Relaxed structures from a DFT study of Na on Ge's site in GeSe2 (I-42d)

They can include metastable forms and reference structures, such as a clean host or a free molecule. Learned potentials proposed many of the starting structures, and made any amorphous part.

A periodic cell (Ge15NaSe32, charge -3), relaxed in r2SCAN+rVV10:
48
Lattice="-11.5864 0 0 0 -11.5864 0 -5.7932 -5.7932 9.6418" pbc="T T T"
Ge -5.79 -11.586 0.02
Se -9.816 -9.826 1.189
Se -7.241 -7.279 1.161
Se -4.335 -4.324 1.151
Se -1.76 -1.679 1.176
Se -4.382 -10.175 1.312
Se -1.34 -7.242 1.276
Se -10.272 -4.356 1.256
Se -7.209 -1.457 1.254
Ge -11.882 -2.903 2.343
Ge -11.317 -8.668 2.379
Ge -5.773 -2.923 2.426
Ge -5.815 -8.675 2.451
Se -10.254 -13.062 3.417
Se -12.925 -10.111 3.473
Se -4.292 -7.247 3.569
Se -7.293 -4.34 3.559
Se -4.416 -13.139 3.788
Se -7.191 -10.048 3.795
Se -10.134 -7.142 3.803
Se -13.06 -4.435 3.765
Ge -14.369 -8.716 4.713
Ge -8.81 -2.862 4.68
Ge -8.664 -8.572 4.942
Ge -14.523 -3.021 4.936
Se -7.338 -12.967 5.819
Se -4.263 -10.182 5.859
Se -12.942 -7.245 5.858
Se -10.225 -4.316 5.856
Se -13.054 -13.082 6.058
Se -10.126 -10.093 6.082
Se -7.269 -7.14 6.195
Se -4.314 -4.465 6.201
Ge -14.479 -11.57 7.194
Ge -8.713 -11.632 7.196
Ge -14.455 -6.059 7.294
Ge -8.69 -5.495 7.27
Se -7.223 -10.2 8.347
Se -13.016 -16.033 8.379
Se -7.487 -15.585 8.417
Se -15.932 -13.021 8.366
Se -10.126 -7.105 8.372
Se -10.101 -13.067 8.489
Se -13.064 -10.143 8.464
Se -15.634 -7.544 8.486
Na -17.362 -17.343 9.637
Ge -11.585 -11.597 9.63
Ge -5.796 -11.61 9.618

A periodic cell (Ge15NaSe32, charge -1), relaxed in r2SCAN+rVV10 with forces of up to 0.25 eV/Å left:
48
Lattice="-11.5864 0 0 0 -11.5864 0 -5.7932 -5.7932 9.6418" pbc="T T T"
Ge -5.753 -11.579 0.14
Ge -11.602 -5.789 0.064
Ge -5.803 -5.816 0.149
Se -0.952 -0.721 0.932
Se -10.709 -10.819 0.978
Se -1.434 -7.335 1.199
Se -10.196 -4.208 1.151
Se -7.252 -7.279 1.345
Se -7.201 -1.457 1.333
Se -4.354 -10.116 1.386
Se -4.354 -4.375 1.359
Ge -11.538 -2.533 2.233
Ge -11.677 -9.002 2.289
Ge -5.837 -8.739 2.592
Ge -5.76 -2.869 2.554
Se -10.1 -7.566 3.339
Se -13.042 -4.008 3.335
Se -9.972 -12.948 3.567
Se -13.163 -10.202 3.667
Se -4.386 -12.957 3.772
Se -7.241 -10.249 3.794
Se -4.417 -7.268 3.796
Se -7.179 -4.33 3.763
Ge -14.384 -14.349 4.837
Ge -8.802 -2.955 4.836
Ge -8.782 -8.812 4.854
Ge -14.412 -8.64 4.927
Se -12.753 -7.142 5.708
Se -10.4 -4.463 5.691
Se -7.533 -7.143 5.967
Se -3.995 -4.442 5.981
Se -7.399 -13.078 6.081
Se -4.255 -10.146 6.123
Se -12.943 -13.042 6.189
Se -10.236 -10.112 6.201
Ge -14.074 -5.875 7.228
Ge -9.021 -5.672 7.226
Ge -14.433 -11.593 7.349
Ge -8.773 -11.603 7.331
Na -5.767 -5.745 7.75
Se -12.829 -15.883 8.496
Se -7.85 -15.784 8.487
Se -15.94 -13.028 8.505
Se -7.245 -10.166 8.457
Se -15.281 -7.334 8.464
Se -10.238 -7.268 8.509
Se -10.112 -13.057 8.631
Se -13.042 -10.147 8.612

A periodic cell (Ge15NaSe32, charge +1), relaxed in r2SCAN+rVV10 with forces of up to 0.12 eV/Å left:
48
Lattice="-11.5864 0 0 0 -11.5864 0 -5.7932 -5.7932 9.6418" pbc="T T T"
Ge -5.842 -11.628 0.076
Ge -11.607 -5.745 0.124
Ge -5.741 -5.88 0.282
Se -0.917 -0.848 0.916
Se -10.689 -10.918 0.97
Se -1.396 -7.407 1.145
Se -4.428 -10.111 1.22
Se -10.163 -4.3 1.318
Se -7.287 -7.276 1.43
Se -4.393 -4.296 1.435
Se -7.3 -1.383 1.366
Ge -11.66 -9.083 2.215
Ge -11.496 -2.566 2.333
Ge -5.853 -8.799 2.574
Ge -5.876 -2.827 2.588
Se -10.049 -7.731 3.295
Se -13.061 -3.984 3.416
Se -13.232 -10.308 3.54
Se -4.368 -7.216 3.588
Se -10.001 -12.897 3.664
Se -4.419 -12.896 3.745
Se -7.242 -4.281 3.834
Se -7.041 -10.293 4
Ge -14.23 -8.469 4.583
Ge -14.456 -14.297 4.829
Ge -8.835 -14.478 4.945
Ge -8.736 -8.913 4.9
Se -12.574 -7.034 5.429
Se -10.454 -4.347 5.839
Se -7.601 -7.07 5.856
Se -4.108 -4.487 5.88
Se -13.047 -12.865 6.117
Se -7.394 -13.057 6.192
Se -10.225 -10.157 6.236
Se -4.049 -9.456 6.45
Ge -14.047 -5.91 6.88
Ge -9.04 -5.666 7.239
Ge -8.768 -11.591 7.444
Ge -14.371 -11.47 7.499
Na -5.764 -6.03 7.798
Se -15.122 -7.776 8.073
Se -15.989 -12.904 8.413
Se -10.343 -7.284 8.417
Se -13.219 -16.064 8.543
Se -7.749 -15.902 8.514
Se -7.291 -10.101 8.596
Se -10.081 -13.089 8.718
Se -12.865 -10.139 8.72

A periodic cell (Ge15NaSe32, charge +3), relaxed in r2SCAN+rVV10:
48
Lattice="-11.5864 0 0 0 -11.5864 0 -5.7932 -5.7932 9.6418" pbc="T T T"
Ge -5.794 -11.584 0.069
Ge -11.59 -5.795 0.163
Ge -5.798 -5.789 0.279
Se -10.717 -10.826 0.998
Se -0.895 -0.822 1.025
Se -4.33 -10.195 1.287
Se -1.426 -7.356 1.254
Se -10.162 -4.267 1.278
Se -7.259 -1.39 1.291
Se -7.254 -7.32 1.384
Se -4.336 -4.269 1.377
Ge -11.684 -9.032 2.322
Ge -11.496 -2.592 2.339
Ge -5.739 -8.746 2.527
Ge -5.831 -2.814 2.522
Se -10.047 -7.676 3.359
Se -13.144 -3.937 3.378
Se -4.319 -7.183 3.616
Se -7.229 -4.383 3.622
Se -9.99 -12.894 3.662
Se -13.189 -10.302 3.668
Se -4.559 -12.906 3.888
Se -6.99 -10.23 3.915
Ge -14.253 -8.478 4.684
Ge -8.898 -3.103 4.675
Ge -14.5 -14.265 4.882
Ge -8.678 -8.901 4.873
Se -12.594 -7.094 5.582
Se -10.568 -4.46 5.574
Se -7.5 -7.077 5.904
Se -4.103 -4.5 5.913
Se -13.078 -12.848 6.148
Se -10.103 -10.342 6.12
Se -7.43 -13.709 6.498
Se -4.142 -9.441 6.496
Ge -14.086 -5.932 6.962
Ge -9.091 -5.634 6.969
Ge -8.768 -11.713 7.512
Ge -14.409 -11.442 7.522
Na -5.809 -5.782 7.918
Se -7.886 -15.395 8.121
Se -15.297 -7.74 8.12
Se -13.146 -16.031 8.521
Se -15.929 -12.947 8.508
Se -7.235 -10.217 8.506
Se -10.013 -7.128 8.529
Se -10.221 -13.089 8.733
Se -12.903 -10.07 8.689

A periodic cell (Ge15NaSe32, charge -2, net moment 1 μB), relaxed in r2SCAN+rVV10 with forces of up to 0.12 eV/Å left:
48
Lattice="-11.5864 0 0 0 -11.5864 0 -5.7932 -5.7932 9.6418" pbc="T T T"
Se -4.402 -4.312 1.003
Se -4.334 -10.118 1.133
Se -7.198 -7.23 1.059
Se -10.124 -4.497 1.143
Se -9.949 -9.457 1.23
Se -1.47 -7.147 1.154
Se -1.548 -1.994 1.227
Se -7.424 -1.522 1.239
Na -11.367 -11.633 1.876
Ge -5.713 -8.625 2.287
Ge -5.924 -2.982 2.267
Ge -11.73 -3.276 2.429
Ge -11.462 -8.345 2.475
Se -4.413 -13.171 3.456
Se -7.201 -9.994 3.518
Se -4.319 -7.114 3.506
Se -7.237 -4.525 3.524
Se -12.954 -9.849 3.662
Se -10.283 -13.447 3.775
Se -13.011 -4.65 3.905
Se -10.265 -6.978 4.036
Ge -2.938 -3.003 4.675
Ge -8.66 -8.571 4.762
Ge -2.996 -8.573 4.819
Ge -8.532 -3.056 4.838
Se -13.147 -12.986 5.785
Se -7.136 -13.007 5.837
Se -10.046 -10.171 5.866
Se -4.435 -10.124 5.879
Se -7.024 -7.356 5.937
Se -4.493 -4.26 5.912
Se -13.339 -7.245 6.34
Se -9.72 -4.368 6.404
Ge -14.56 -11.58 7.057
Ge -8.637 -11.648 7.064
Ge -14.756 -5.599 7.339
Ge -8.268 -5.966 7.397
Se -10.148 -13.07 8.243
Se -15.929 -13.058 8.282
Se -13.054 -10.175 8.257
Se -7.248 -10.195 8.296
Se -13.195 -15.793 8.386
Se -9.852 -7.287 8.46
Se -6.513 -16.479 8.682
Se -16.494 -6.66 8.653
Ge -11.578 -11.603 9.45
Ge -5.791 -11.63 9.514
Ge -11.656 -5.827 9.526

A periodic cell (Ge15NaSe32, net moment 1 μB), relaxed in r2SCAN+rVV10 with forces of up to 0.14 eV/Å left:
48
Lattice="-11.5864 0 0 0 -11.5864 0 -5.7932 -5.7932 9.6418" pbc="T T T"
Ge -5.789 -11.585 0.124
Ge -11.589 -5.773 0.095
Ge -5.769 -5.833 0.246
Se -10.697 -10.841 0.947
Se -0.934 -0.802 0.878
Se -1.429 -7.35 1.177
Se -4.37 -10.108 1.319
Se -10.157 -4.284 1.256
Se -7.265 -7.276 1.398
Se -4.358 -4.318 1.414
Se -7.246 -1.388 1.376
Ge -11.689 -9.036 2.229
Ge -11.525 -2.569 2.261
Ge -5.839 -8.767 2.591
Ge -5.809 -2.825 2.579
Se -10.085 -7.669 3.286
Se -13.053 -3.999 3.382
Se -10.03 -12.901 3.615
Se -13.15 -10.28 3.619
Se -4.364 -7.275 3.721
Se -4.381 -12.91 3.77
Se -7.233 -4.262 3.792
Se -7.149 -10.281 3.877
Ge -14.414 -14.319 4.843
Ge -14.294 -8.594 4.788
Ge -8.846 -14.479 4.895
Ge -8.785 -8.896 4.851
Se -12.675 -7.053 5.543
Se -10.452 -4.368 5.773
Se -7.622 -7.098 5.863
Se -4.069 -4.405 6.003
Se -7.398 -13.069 6.146
Se -12.967 -12.956 6.143
Se -10.254 -10.164 6.191
Se -4.131 -9.85 6.297
Ge -14.088 -5.899 7.061
Ge -9.04 -5.645 7.218
Ge -8.777 -11.598 7.382
Ge -14.386 -11.535 7.41
Na -5.798 -6.022 7.734
Se -15.189 -7.555 8.282
Se -13.026 -15.962 8.526
Se -7.744 -15.86 8.461
Se -15.946 -12.974 8.464
Se -7.263 -10.141 8.526
Se -10.279 -7.254 8.474
Se -10.118 -13.049 8.675
Se -12.949 -10.155 8.676

A periodic cell (Ge15NaSe32, charge +2, net moment 1 μB), relaxed in r2SCAN+rVV10 with forces of up to 0.19 eV/Å left:
48
Lattice="-11.5864 0 0 0 -11.5864 0 -5.7932 -5.7932 9.6418" pbc="T T T"
Ge -5.845 -11.603 0.082
Ge -11.581 -5.751 0.149
Ge -5.772 -5.847 0.299
Se -10.671 -10.865 0.943
Se -0.868 -0.879 0.979
Se -1.381 -7.376 1.201
Se -4.402 -10.167 1.271
Se -10.13 -4.282 1.308
Se -7.3 -1.379 1.343
Se -7.272 -7.319 1.417
Se -4.39 -4.272 1.421
Ge -11.636 -9.062 2.246
Ge -11.469 -2.598 2.358
Ge -5.803 -8.786 2.578
Ge -5.861 -2.799 2.576
Se -10.03 -7.729 3.332
Se -13.111 -3.939 3.377
Se -13.199 -10.3 3.559
Se -4.345 -7.2 3.602
Se -10.017 -12.862 3.676
Se -4.475 -12.864 3.809
Se -7.255 -4.298 3.753
Se -6.997 -10.283 4.005
Ge -14.225 -8.474 4.6
Ge -14.481 -14.258 4.845
Ge -8.707 -8.932 4.904
Ge -8.854 -2.931 4.856
Se -12.582 -7.039 5.454
Se -10.505 -4.366 5.713
Se -7.574 -7.076 5.884
Se -4.116 -4.466 5.888
Se -13.048 -12.876 6.144
Se -10.166 -10.256 6.201
Se -7.406 -13.312 6.372
Se -4.037 -9.433 6.488
Ge -14.076 -5.912 6.879
Ge -9.075 -5.627 7.11
Ge -8.757 -11.648 7.501
Ge -14.364 -11.458 7.509
Na -5.798 -5.973 7.855
Se -15.172 -7.741 8.114
Se -7.794 -15.651 8.285
Se -13.178 -16.05 8.493
Se -15.941 -12.913 8.464
Se -10.2 -7.203 8.475
Se -7.256 -10.135 8.571
Se -10.151 -13.087 8.742
Se -12.873 -10.116 8.717

A periodic cell (Ge15NaSe32, charge -2, net moment 1 μB), relaxed in r2SCAN+rVV10 with forces of up to 0.18 eV/Å left:
48
Lattice="-11.5864 0 0 0 -11.5864 0 -5.7932 -5.7932 9.6418" pbc="T T T"
Ge -5.792 -5.789 0.048
Ge -5.796 -11.565 0.19
Ge -11.58 -5.802 0.157
Se -10.732 -10.78 0.996
Se -0.828 -0.887 1.085
Se -7.163 -7.267 1.283
Se -1.442 -7.329 1.268
Se -10.108 -4.296 1.284
Se -4.405 -4.317 1.267
Se -4.31 -10.162 1.405
Se -7.268 -1.434 1.358
Ge -11.748 -9.028 2.404
Ge -11.383 -2.622 2.437
Ge -5.704 -8.642 2.587
Ge -5.862 -2.922 2.558
Se -10.023 -7.626 3.226
Se -13.164 -3.979 3.211
Se -4.437 -12.96 3.669
Se -7.134 -10.21 3.675
Se -13.201 -10.12 3.817
Se -9.969 -13.035 3.855
Se -4.381 -7.219 3.881
Se -7.187 -4.345 3.856
Ge -14.44 -14.315 4.774
Ge -8.73 -8.863 4.772
Ge -8.668 -14.635 5.327
Ge -14.483 -8.519 5.375
Se -12.561 -6.846 5.525
Se -10.663 -4.751 5.473
Se -7.158 -12.735 6.006
Se -4.412 -10.416 6.033
Se -7.594 -7.189 5.996
Se -4.015 -4.369 6.012
Se -12.987 -13.054 6.136
Se -10.164 -10.125 6.153
Ge -9.274 -5.794 7.041
Ge -13.955 -5.765 7.088
Ge -14.52 -11.663 7.335
Ge -8.63 -11.518 7.345
Se -7.993 -15.608 7.818
Se -15.255 -7.472 7.918
Na -5.851 -5.79 7.937
Se -10.088 -13.001 8.512
Se -13.073 -10.172 8.497
Se -12.952 -15.853 8.63
Se -10.188 -7.269 8.649
Se -15.914 -13.083 8.653
Se -7.236 -10.092 8.657

A periodic cell (Ge15NaSe32, charge -3), relaxed in r2SCAN+rVV10 with forces of up to 0.19 eV/Å left:
48
Lattice="-11.5864 0 0 0 -11.5864 0 -5.7932 -5.7932 9.6418" pbc="T T T"
Ge -5.801 -5.82 0.034
Ge -5.786 -11.555 0.224
Ge -11.585 -5.828 0.157
Se -10.693 -10.803 0.871
Se -0.806 -0.883 0.95
Se -4.398 -4.345 1.23
Se -7.186 -7.27 1.288
Se -1.44 -7.335 1.286
Se -10.105 -4.308 1.261
Se -4.319 -10.138 1.449
Se -7.262 -1.427 1.386
Ge -11.38 -2.578 2.345
Ge -11.728 -9.086 2.352
Ge -5.848 -2.947 2.538
Ge -5.728 -8.632 2.619
Se -10.041 -7.642 3.222
Se -13.128 -3.955 3.174
Se -4.415 -12.978 3.638
Se -9.994 -12.955 3.746
Se -7.182 -10.196 3.691
Se -13.144 -10.164 3.774
Se -7.216 -4.297 3.844
Se -4.378 -7.255 3.906
Ge -14.402 -14.307 4.744
Ge -8.755 -8.841 4.8
Ge -8.767 -14.544 5.266
Ge -14.452 -8.585 5.443
Se -10.682 -4.749 5.52
Se -12.46 -6.775 5.554
Se -7.146 -12.757 6.015
Se -7.621 -7.179 6.037
Se -3.947 -4.375 5.981
Se -12.993 -13.026 6.133
Se -4.512 -10.47 6.06
Se -10.175 -10.136 6.174
Ge -13.912 -5.781 7.11
Ge -9.238 -5.721 7.135
Ge -14.579 -11.681 7.33
Ge -8.622 -11.533 7.34
Na -5.806 -5.685 7.776
Se -15.269 -7.414 7.989
Se -7.988 -15.695 8.141
Se -10.084 -13.025 8.502
Se -13.1 -10.203 8.492
Se -10.245 -7.269 8.644
Se -12.949 -15.845 8.661
Se -15.913 -13.128 8.682
Se -7.242 -10.111 8.664

A periodic cell (Ge15NaSe32, charge +3), relaxed in HSE06:
48
Lattice="-11.5864 0 0 0 -11.5864 0 -5.7932 -5.7932 9.6418" pbc="T T T"
Ge -5.797 -11.583 0.068
Ge -11.593 -5.798 0.163
Ge -5.8 -5.788 0.289
Se -10.717 -10.837 1.033
Se -0.902 -0.809 1.064
Se -1.399 -7.377 1.244
Se -4.357 -10.189 1.287
Se -10.2 -4.251 1.273
Se -7.241 -1.405 1.276
Se -7.239 -7.316 1.396
Se -4.356 -4.279 1.399
Ge -11.672 -9.04 2.33
Ge -11.509 -2.583 2.351
Ge -5.736 -8.737 2.537
Ge -5.833 -2.817 2.528
Se -10.045 -7.703 3.379
Se -13.144 -3.909 3.401
Se -9.959 -12.912 3.625
Se -13.217 -10.289 3.627
Se -4.312 -7.183 3.619
Se -7.22 -4.38 3.636
Se -4.58 -12.925 3.901
Se -6.955 -10.208 3.943
Ge -14.247 -8.472 4.664
Ge -8.899 -3.112 4.661
Ge -14.518 -14.264 4.894
Ge -8.664 -8.906 4.885
Se -12.588 -7.093 5.549
Se -10.575 -4.457 5.548
Se -7.529 -7.046 5.886
Se -4.086 -4.529 5.89
Se -13.106 -12.839 6.149
Se -10.079 -10.364 6.108
Se -7.482 -13.722 6.505
Se -4.089 -9.42 6.501
Ge -14.068 -5.947 6.937
Ge -9.111 -5.611 6.951
Ge -8.778 -11.727 7.521
Ge -14.399 -11.424 7.528
Na -5.81 -5.79 7.934
Se -7.915 -15.399 8.119
Se -15.261 -7.732 8.117
Se -13.145 -16.059 8.504
Se -15.917 -12.916 8.504
Se -7.237 -10.245 8.491
Se -10.012 -7.099 8.516
Se -10.226 -13.082 8.746
Se -12.9 -10.073 8.703

A periodic cell (Ge15NaSe32, charge +1), relaxed in HSE06:
48
Lattice="-11.5864 0 0 0 -11.5864 0 -5.7932 -5.7932 9.6418" pbc="T T T"
Ge -5.848 -11.625 0.08
Ge -11.615 -5.742 0.125
Ge -5.744 -5.874 0.284
Se -10.681 -10.918 1.005
Se -0.897 -0.859 0.96
Se -1.379 -7.419 1.137
Se -4.437 -10.111 1.214
Se -10.175 -4.295 1.308
Se -7.279 -7.281 1.411
Se -4.401 -4.297 1.433
Se -7.287 -1.383 1.378
Ge -11.652 -9.081 2.224
Ge -11.491 -2.577 2.35
Ge -5.855 -8.795 2.557
Ge -5.875 -2.836 2.586
Se -10.047 -7.738 3.292
Se -13.057 -3.972 3.43
Se -13.224 -10.29 3.541
Se -4.379 -7.232 3.601
Se -10.002 -12.898 3.662
Se -4.44 -12.918 3.762
Se -7.251 -4.277 3.829
Se -7.043 -10.275 3.975
Ge -14.234 -8.463 4.581
Ge -14.468 -14.3 4.834
Ge -8.829 -14.475 4.948
Ge -8.73 -8.908 4.889
Se -12.581 -7.032 5.41
Se -10.438 -4.336 5.844
Se -7.625 -7.068 5.865
Se -4.093 -4.493 5.896
Se -13.073 -12.863 6.117
Se -7.397 -13.062 6.196
Se -10.207 -10.167 6.217
Se -4.01 -9.449 6.462
Ge -14.039 -5.921 6.869
Ge -9.042 -5.655 7.246
Ge -8.766 -11.599 7.433
Ge -14.367 -11.462 7.505
Na -5.773 -6.047 7.817
Se -15.122 -7.773 8.053
Se -15.988 -12.876 8.408
Se -10.362 -7.267 8.402
Se -13.217 -16.082 8.526
Se -7.736 -15.907 8.506
Se -7.294 -10.118 8.586
Se -10.099 -13.068 8.706
Se -12.872 -10.145 8.722

A periodic cell (Ge15NaSe32, charge -1), relaxed in HSE06:
48
Lattice="-11.5864 0 0 0 -11.5864 0 -5.7932 -5.7932 9.6418" pbc="T T T"
Ge -5.755 -11.584 0.127
Ge -11.597 -5.795 0.053
Ge -5.8 -5.812 0.16
Se -10.723 -10.793 1.014
Se -0.928 -0.749 0.967
Se -1.419 -7.324 1.2
Se -10.207 -4.227 1.158
Se -7.189 -1.44 1.34
Se -4.37 -10.136 1.387
Se -7.225 -7.279 1.355
Se -4.374 -4.362 1.368
Ge -11.521 -2.549 2.248
Ge -11.694 -8.988 2.305
Ge -5.83 -8.749 2.591
Ge -5.762 -2.851 2.558
Se -10.104 -7.579 3.335
Se -13.036 -3.996 3.334
Se -9.975 -12.954 3.575
Se -13.171 -10.2 3.663
Se -4.371 -12.966 3.773
Se -7.237 -10.234 3.792
Se -4.408 -7.291 3.79
Se -7.185 -4.304 3.753
Ge -14.377 -14.347 4.832
Ge -8.784 -8.82 4.846
Ge -8.796 -2.947 4.843
Ge -14.412 -8.648 4.924
Se -12.774 -7.15 5.696
Se -10.389 -4.443 5.686
Se -7.568 -7.134 5.956
Se -3.977 -4.441 5.972
Se -7.412 -13.08 6.098
Se -4.236 -10.133 6.14
Se -12.962 -13.008 6.159
Se -10.221 -10.149 6.164
Ge -14.083 -5.888 7.22
Ge -9.025 -5.659 7.221
Ge -8.778 -11.615 7.338
Ge -14.426 -11.579 7.356
Na -5.771 -5.76 7.769
Se -12.835 -15.903 8.48
Se -7.846 -15.796 8.478
Se -15.922 -13.017 8.502
Se -7.257 -10.183 8.465
Se -15.286 -7.33 8.453
Se -10.24 -7.255 8.489
Se -10.133 -13.044 8.627
Se -13.03 -10.155 8.621

A periodic cell (Ge15NaSe32, charge -2, net moment 1 μB), relaxed in HSE06:
48
Lattice="-11.5864 0 0 0 -11.5864 0 -5.7932 -5.7932 9.6418" pbc="T T T"
Se -7.201 -7.247 1.048
Se -4.402 -10.2 1.096
Se -4.427 -4.324 1.059
Se -7.29 -1.431 1.149
Se -9.984 -9.416 1.173
Se -1.468 -7.096 1.187
Se -10.112 -4.517 1.2
Se -1.494 -2 1.233
Na -11.265 -11.661 1.813
Ge -5.743 -8.682 2.252
Ge -5.894 -2.917 2.279
Ge -11.479 -8.341 2.459
Ge -11.703 -3.277 2.462
Se -4.355 -13.143 3.449
Se -7.242 -10.012 3.5
Se -4.327 -7.19 3.458
Se -7.25 -4.431 3.515
Se -12.949 -9.844 3.647
Se -10.291 -13.455 3.829
Se -13.008 -4.611 3.93
Se -10.267 -7.019 4.026
Ge -2.922 -2.97 4.697
Ge -8.679 -8.603 4.754
Ge -2.983 -8.582 4.803
Ge -8.562 -3.053 4.902
Se -13.143 -12.971 5.826
Se -7.153 -13.049 5.917
Se -10.045 -10.199 5.862
Se -4.416 -10.113 5.872
Se -7.062 -7.369 5.902
Se -4.505 -4.234 5.869
Se -13.357 -7.221 6.319
Se -9.749 -4.407 6.433
Ge -14.557 -11.554 7.066
Ge -8.625 -11.623 7.093
Ge -14.806 -5.596 7.291
Ge -8.288 -6.011 7.387
Se -15.933 -13.004 8.296
Se -10.132 -13.016 8.284
Se -13.056 -10.166 8.275
Se -7.235 -10.184 8.322
Se -13.368 -15.798 8.471
Se -6.518 -16.519 8.611
Se -9.684 -7.388 8.61
Se -16.532 -6.685 8.563
Ge -11.632 -5.838 9.352
Ge -11.595 -11.587 9.48
Ge -5.785 -11.601 9.548

A periodic cell (Ge15NaSe32, charge -3), relaxed in HSE06:
48
Lattice="-11.5864 0 0 0 -11.5864 0 -5.7932 -5.7932 9.6418" pbc="T T T"
Na -11.577 -11.556 0
Ge -5.791 -11.588 0.021
Se -9.836 -9.83 1.207
Se -7.219 -7.284 1.155
Se -10.273 -4.348 1.242
Se -4.358 -4.31 1.15
Se -1.746 -1.708 1.175
Se -7.209 -1.464 1.238
Se -4.387 -10.163 1.291
Se -1.334 -7.25 1.257
Ge -11.866 -2.92 2.345
Ge -11.327 -8.652 2.38
Ge -5.8 -8.675 2.448
Ge -5.79 -2.918 2.427
Se -10.249 -13.087 3.42
Se -12.925 -10.088 3.468
Se -4.278 -7.264 3.569
Se -7.302 -4.324 3.566
Se -4.417 -13.159 3.785
Se -7.187 -10.025 3.794
Se -10.148 -7.146 3.806
Se -13.04 -4.426 3.774
Ge -14.358 -8.711 4.719
Ge -8.817 -2.867 4.693
Ge -8.671 -8.565 4.935
Ge -14.517 -3.026 4.928
Se -7.359 -12.964 5.825
Se -4.238 -10.186 5.862
Se -12.942 -7.233 5.851
Se -10.222 -4.334 5.853
Se -13.067 -13.092 6.055
Se -10.118 -10.081 6.073
Se -7.292 -7.141 6.195
Se -4.291 -4.463 6.201
Ge -14.477 -11.585 7.197
Ge -8.71 -11.607 7.194
Ge -14.438 -6.052 7.285
Ge -8.709 -5.512 7.268
Se -13.023 -16.046 8.39
Se -7.502 -15.608 8.413
Se -15.928 -13.01 8.383
Se -7.235 -10.196 8.369
Se -10.121 -7.103 8.388
Se -10.09 -13.037 8.486
Se -13.07 -10.167 8.471
Se -15.629 -7.521 8.475
Ge -11.58 -11.594 9.632
Ge -5.798 -11.603 9.621

A periodic cell (Ge15NaSe32, charge -2, net moment 1 μB), relaxed in HSE06:
48
Lattice="-11.5864 0 0 0 -11.5864 0 -5.7932 -5.7932 9.6418" pbc="T T T"
Na -11.675 -11.526 0.209
Se -7.239 -7.29 1.121
Se -4.363 -4.373 1.109
Se -4.398 -10.14 1.247
Se -10.235 -4.316 1.202
Se -7.202 -1.443 1.22
Se -9.85 -9.81 1.251
Se -1.343 -7.209 1.278
Se -1.818 -1.903 1.278
Ge -5.742 -2.901 2.339
Ge -5.814 -8.66 2.422
Ge -11.338 -8.613 2.411
Ge -11.779 -3.05 2.481
Se -10.246 -13.089 3.447
Se -4.084 -13.185 3.484
Se -12.919 -10.065 3.507
Se -4.289 -7.262 3.556
Se -7.191 -4.259 3.604
Se -7.201 -9.992 3.777
Se -10.179 -7.106 3.841
Se -12.986 -4.545 3.857
Ge -14.421 -8.73 4.734
Ge -8.75 -2.837 4.722
Ge -8.667 -8.525 4.93
Ge -14.449 -3.073 4.945
Se -7.3 -12.92 5.825
Se -4.296 -10.228 5.852
Se -13.036 -7.268 5.932
Se -10.163 -4.306 5.859
Se -13.048 -13.081 6.038
Se -10.106 -10.06 6.059
Se -7.262 -7.131 6.194
Se -4.347 -4.407 6.174
Ge -14.496 -11.598 7.177
Ge -8.678 -11.553 7.183
Ge -14.548 -6.034 7.311
Ge -8.666 -5.505 7.276
Se -7.15 -10.171 8.342
Se -13.08 -16.044 8.368
Se -7.455 -15.608 8.426
Se -15.912 -13.035 8.398
Se -10.047 -13.019 8.44
Se -13.069 -10.176 8.419
Se -10.117 -7.083 8.376
Se -15.794 -7.481 8.497
Ge -11.6 -17.354 9.624
Ge -17.363 -11.62 9.62
Ge -11.598 -11.625 9.578

A periodic cell (Ge15NaSe32, net moment 1 μB), relaxed in HSE06:
48
Lattice="-11.5864 0 0 0 -11.5864 0 -5.7932 -5.7932 9.6418" pbc="T T T"
Ge -5.788 -11.586 0.115
Ge -11.605 -5.775 0.089
Ge -5.767 -5.832 0.242
Se -0.927 -0.802 0.939
Se -10.715 -10.865 1
Se -1.416 -7.381 1.154
Se -10.196 -4.256 1.237
Se -4.375 -10.115 1.312
Se -7.245 -7.283 1.396
Se -4.376 -4.325 1.424
Se -7.228 -1.391 1.371
Ge -11.685 -9.038 2.247
Ge -11.52 -2.558 2.293
Ge -5.827 -8.768 2.585
Ge -5.82 -2.839 2.584
Se -10.086 -7.667 3.292
Se -13.049 -3.991 3.384
Se -10.002 -12.915 3.608
Se -13.179 -10.266 3.6
Se -4.372 -7.269 3.716
Se -4.405 -12.937 3.784
Se -7.232 -4.279 3.794
Se -7.146 -10.257 3.875
Ge -14.424 -14.334 4.84
Ge -14.306 -8.581 4.777
Ge -8.828 -14.49 4.895
Ge -8.777 -8.874 4.852
Se -12.675 -7.061 5.534
Se -10.437 -4.365 5.776
Se -7.625 -7.08 5.853
Se -4.056 -4.44 5.979
Se -7.403 -13.066 6.138
Se -13.008 -12.948 6.137
Se -10.23 -10.151 6.197
Se -4.11 -9.802 6.322
Ge -14.064 -5.899 7.045
Ge -9.043 -5.649 7.215
Ge -8.773 -11.601 7.375
Ge -14.398 -11.517 7.411
Na -5.804 -6.038 7.76
Se -15.166 -7.551 8.272
Se -10.306 -7.246 8.443
Se -13.02 -15.973 8.519
Se -7.747 -15.873 8.458
Se -15.943 -12.948 8.47
Se -7.267 -10.155 8.514
Se -10.101 -13.038 8.686
Se -12.948 -10.159 8.671
